Relaxed structures: MoTe2

In MoTe2, every Te atom was replaced by S or Se. Each began in the structure of MoTe2, and the atoms and the lattice relaxed within its symmetry.

MoS2 (P21/m), relaxed in r2SCAN+D3(BJ) (VASP):
{"group": "P2_1/m", "cell": {"a": 5.7, "b": 3.207, "c": 11.966, "beta": 95.36}, "sites": [["Mo", "2e", 0.1991, 0.25, 0.0065], ["Mo", "2e", 0.3035, 0.75, 0.5058], ["S", "2e", 0.0597, 0.25, 0.3907], ["S", "2e", 0.1112, 0.75, 0.1432], ["S", "2e", 0.397, 0.75, 0.8906], ["S", "2e", 0.442, 0.25, 0.6431]]}

MoS2 (P21/m), relaxed in rev-vdW-DF2 (VASP):
{"group": "P2_1/m", "cell": {"a": 5.711, "b": 3.189, "c": 11.984, "beta": 95.6}, "sites": [["Mo", "2e", 0.2002, 0.25, 0.0068], ["Mo", "2e", 0.3025, 0.75, 0.5061], ["S", "2e", 0.0569, 0.25, 0.3894], ["S", "2e", 0.11, 0.75, 0.1446], ["S", "2e", 0.3972, 0.75, 0.8894], ["S", "2e", 0.4464, 0.25, 0.6446]]}

MoS2 (P21/m), relaxed in LDA (CP2K):
{"group": "P2_1/m", "cell": {"a": 5.654, "b": 3.162, "c": 11.485, "beta": 95.77}, "sites": [["Mo", "2e", 0.201, 0.25, 0.0072], ["Mo", "2e", 0.302, 0.75, 0.5064], ["S", "2e", 0.0563, 0.25, 0.3866], ["S", "2e", 0.1094, 0.75, 0.1493], ["S", "2e", 0.3971, 0.75, 0.8865], ["S", "2e", 0.4485, 0.25, 0.6493]]}
